Crystal record: RhCo (Pm-3m)

This crystal was derived from RhCo (P-3m1; itself made from Rh by substitution) by relaxing it anew from the CsCl type structure.

Structure relaxed by PBE in the program Quantum ESPRESSO. Relaxed separately: the machine-learned potential PET-OMat-S, r2SCAN (VASP) and PW91 (VASP).

Computing times, on virtual CPUs of a shared server
Method | k-points | One run
PBE (Quantum ESPRESSO) | 13×13×13 | 68 s on 2 CPUs
PW91 (VASP) | 13×13×13 | not given
r2SCAN (VASP) | 13×13×13 | not given
PET-OMat-S | n/a | under 1 s on 1 CPU
One run is the wall time to compute the 2-atom cell from scratch, at fixed geometry with those k-points, plus any analysis of its bands, orbitals and charges, which differs between methods.

A machine-learned potential finds that this structure, once disturbed, distorts and gains at least 131 meV per atom. The density of states is a broadened average over interpolated bands, and can be 20% or more from the value at the Fermi level itself. The Fermi velocity is from interpolated bands, which at times puts it 10 to 20% too low. Bulk RhCo (CsCl type) was computed with parallel spins. At its relaxed geometry under PBE, one antiparallel start ends about 45 meV per magnetic atom higher, and no other order was tried.

Property | PBE | PET-OMat-S | r2SCAN | PW91
Formation energy (eV/atom) | 0.159 | 0.168 | n/a | 0.186
Spin moment per atom (μB) | 1.59 | n/a | 1.65 | 1.54
Volume per atom (Å³) | 13.08 | 13.05 | 12.96 | 13.08
Density of states at E_F (states/eV per atom) | 1.45 | n/a | 0.66 | 1.62
Mean Fermi velocity (10⁵ m/s) | 3.0 | n/a | 5.1 | 2.9

It has no band gap in PBE, and the states at the Fermi level are mainly Co d and Rh d.

A sample of this composition has been made, with a cell that fits Fm-3m (Koester and Horn, 1952).

At 0 K, PET-OMat-S finds it unstable against strain. In PBE another structure, of space group R-3m, lies 92 meV/atom lower.

Cubic, Pm-3m (No. 221), with a = 2.969 Å
Co 1a (0, 0, 0)
Rh 1b (1/2, 1/2, 1/2)